Mg2LaMn9 (P63/mmc)

The starting structure is that of Mg2LaCu9 (P63/mmc), with Cu replaced by Mn.

VASP relaxed the atoms and the lattice in PBE, with PBE PAW potentials (Mg, Mn_pv, La), a 520 eV cutoff, Gaussian smearing of 0.1 eV and 6×6×2 k-points along the computed cell's own vectors. The spins are collinear and spin–orbit coupling is left out, so no moment has an orbital part. An atom's moment is the part within a sphere round it, so the atoms' moments needn't add up to the cell's. In a test, such moments on V to Ni lay typically 0.2 to 0.4 μB from measured ordered moments.

Computing times, on virtual CPUs of a shared Intel Xeon server
Method | k-points | Work | Runs | Total CPU time
PBE (VASP) | 6×6×2 | 1 cell of 24 atoms, relaxed | 3 | 16 h
A total includes any relaxation, mostly from another method's geometry, and further runs for band edges, spin states, other properties or references, whose cells and meshes can differ.

The PBE formation energy is against the pure elements, each relaxed by the same method, and has no fitted corrections. In a test on known compounds, such values lay typically 0.05 eV per atom from measured enthalpies, and over 0.18 in one case of ten.

The crystal is hexagonal, P63/mmc (No. 194), with a = 5.147 Å, c = 15.843 Å. These and the sites are of the conventional cell, and the computed one has 24 atoms.

Element | Site | Position | Spin moment in PBE (μB)
Mg | 4f | 2/3, 1/3, 0.0346 | −0.02
Mn | 2a | 0, 0, 0 | −1.91
Mn | 2b | 0, 0, 1/4 | −2.71
Mn | 2c | 1/3, 2/3, 1/4 | −2.64
Mn | 12k | 0.1682, 0.3364, 0.1202 | 2.22
La | 2d | 2/3, 1/3, 1/4 | −0.09

Property | Method and value
Net spin moment of the 24-atom cell | PBE gives 12.27 μB
Formation energy | PBE gives 0.212 eV/atom
Volume | PBE gives 15.14 Å³ per atom

In PBE the state given has antiparallel spins that don't cancel, and no gap or one of under 0.1 eV. Its spins started with sizes of 4 μB on Mn. The crystal was relaxed from a start with parallel spins. No other order was tried, so the true one is left open. The relaxation kept the symmetry of the atoms and their starting spins. Any distortions of under 0.02 Å were then averaged out.

As the formation energy is positive, the crystal is unstable against its elements in this method.